Magnetic moments of CaTmCo7 (R-3m)

The starting structure is that of Ca2Ni7 (R-3m), with the Ca on one of its sites replaced by Tm, and Ni replaced by Co.

VASP relaxed the atoms and the lattice in PBE, with PBE PAW potentials (Ca_pv, Co, Tm_3), a 520 eV cutoff, Gaussian smearing of 0.1 eV and 6×6×6 k-points along the computed cell's own vectors. The spins are collinear and spin–orbit coupling is left out, so no moment has an orbital part. An atom's moment is the part within a sphere round it, so the atoms' moments needn't add up to the cell's. In a test, such moments on V to Ni lay typically 0.2 to 0.4 μB from measured ordered moments.

Computing times, on virtual CPUs of a shared Intel Xeon server
Method | k-points | Work | Runs | Total CPU time
PBE (VASP) | 6×6×6 | 1 cell of 18 atoms, relaxed | 4 | 17 h
A total includes any relaxation, mostly from another method's geometry, and further runs for band edges, spin states, other properties or references, whose cells and meshes can differ.

The 4f electrons of Tm are frozen in the core, as in Tm³⁺, so no computed moment includes theirs. By Hund's rules the free ion has 7 μB, from spin and orbit together, and a crystal's field can lower that. The PBE formation energy is against the pure elements, each relaxed by the same method, and has no fitted corrections. In a test on known compounds, such values lay typically 0.05 eV per atom from measured enthalpies, and over 0.18 in one case of ten. It doesn't show whether the crystal is stable against other compounds.

The crystal is trigonal (R-3m). Its 18-atom cell in extended XYZ format, in Å:
18
Lattice="-5.0081 0 0 2.504 -4.3371 0 2.504 1.4457 11.8232" pbc="T T T"
Ca 0 -2.891 9.989
Ca 0 0 1.834
Co 2.504 -1.446 5.912
Co 0 -2.891 1.958
Co 0 0 9.866
Co 2.504 -1.446 9.843
Co -2.504 -1.446 1.981
Co -2.504 0 0
Co -1.252 -2.169 0
Co 1.252 -2.169 0
Co -1.242 -0.717 7.908
Co 2.504 -2.903 7.908
Co 1.242 -0.717 7.908
Co 1.242 -2.174 3.916
Co -2.504 0.011 3.916
Co -1.242 -2.174 3.916
Tm 0 -2.891 6.576
Tm 0 0 5.247

Spin moments in μB, without the 4f electrons of Tm, in the same order of atoms:
PBE: −0.17 −0.17 1.41 1.68 1.68 1.70 1.70 1.62 1.62 1.62 1.36 1.36 1.36 1.36 1.36 1.36 −0.45 −0.45

Property | Method and value
Net spin moment of the 18-atom cell, without the 4f electrons of Tm | PBE gives 19.48 μB
Formation energy | PBE gives −0.050 eV/atom
Volume | PBE gives 14.27 Å³ per atom

In PBE the state given has antiparallel spins that don't cancel, and no gap or one of under 0.1 eV. Its spins started with sizes of 2.5 μB on Co. The crystal was first relaxed from a start with parallel spins, and two other patterns of signs were then tried at that geometry. Both ended with much the same moments as the first. An order that wasn't tried may lie lower. The relaxation kept the symmetry of the atoms and their starting spins. Any distortions of under 0.02 Å were then averaged out.